Relaxed structures: Mo3SnS8

The amount of Re in Mo3SnS8 was varied, by putting it in place of one Mo atom (site 2 of 2) in cells of 48 and 24 atoms. In each cell the atoms and the lattice relaxed.

Mo3SnS8 (P-6m2), relaxed in rev-vdW-DF2 (VASP):
{"group": "P-6m2", "cell": {"a": 3.276, "c": 24.41}, "sites": [["Mo", "1e", "2/3", "1/3", 0], ["Mo", "2h", "1/3", "2/3", 0.249], ["S", "2h", "1/3", "2/3", 0.0628], ["S", "2h", "1/3", "2/3", 0.4315], ["S", "2i", "2/3", "1/3", 0.1861], ["S", "2i", "2/3", "1/3", 0.3118], ["Sn", "1f", "2/3", "1/3", 0.5]]}

Re substituting for Mo (site 2 of 2) in Mo3SnS8 (P-6m2), 8.33% Re, relaxed in rev-vdW-DF2 (VASP):
{"group": "P3m1", "cell": {"a": 6.561, "c": 24.358}, "sites": [["Mo", "1a", 0, 0, 0.7511], ["Mo", "1c", "2/3", "1/3", 0.0005], ["Mo", "3d", 0, 0.5, 0.7511], ["Mo", "3d", 0.1667, 0.3333, 0.0004], ["Mo", "3d", 0.501, 0.0019, 0.2492], ["Re", "1a", 0, 0, 0.2491], ["S", "1a", 0, 0, 0.0633], ["S", "1a", 0, 0, 0.431], ["S", "1a", 0, 0, 0.5685], ["S", "1a", 0, 0, 0.9374], ["S", "1c", "2/3", "1/3", 0.1862], ["S", "1c", "2/3", "1/3", 0.3123], ["S", "1c", "2/3", "1/3", 0.6882], ["S", "1c", "2/3", "1/3", 0.814], ["S", "3d", 0.0002, 0.5001, 0.0633], ["S", "3d", 0.0017, 0.5008, 0.4303], ["S", "3d", 0.1651, 0.3303, 0.3113], ["S", "3d", 0.1652, 0.3304, 0.1872], ["S", "3d", 0.1666, 0.3333, 0.814], ["S", "3d", 0.1667, 0.3334, 0.6881], ["S", "3d", 0.5001, 0.0001, 0.9375], ["S", "3d", 0.5008, 0.0015, 0.5678], ["Sn", "1c", "2/3", "1/3", 0.4984], ["Sn", "3d", 0.1667, 0.3333, 0.4997]]}

Re substituting for Mo (site 2 of 2) in Mo3SnS8 (P-6m2), 16.7% Re, spin-polarized, relaxed in rev-vdW-DF2 (VASP):
24
Lattice="3.289 0 0 -1.6445 2.8483 0 0 0 48.5306" pbc="T T T"
Mo 1.644 0.949 0.078
S 0 1.899 1.606
S 1.644 0.949 4.59
Re 0 1.899 6.057
S 1.644 0.949 7.531
S 0 1.899 10.362
Sn 1.644 0.949 12.048
S 0 1.899 13.715
S 1.644 0.949 16.644
Mo 0 1.899 18.175
S 1.644 0.949 19.705
S 0 1.899 22.709
Mo 1.644 0.949 24.24
S 0 1.899 25.77
S 1.644 0.949 28.775
Mo 0 1.899 30.306
S 1.644 0.949 31.836
S 0 1.899 34.751
Sn 1.644 0.949 36.419
S 0 1.899 38.089
S 1.644 0.949 41.009
Mo 0 1.899 42.54
S 1.644 0.949 44.07
S 0 1.899 47.078
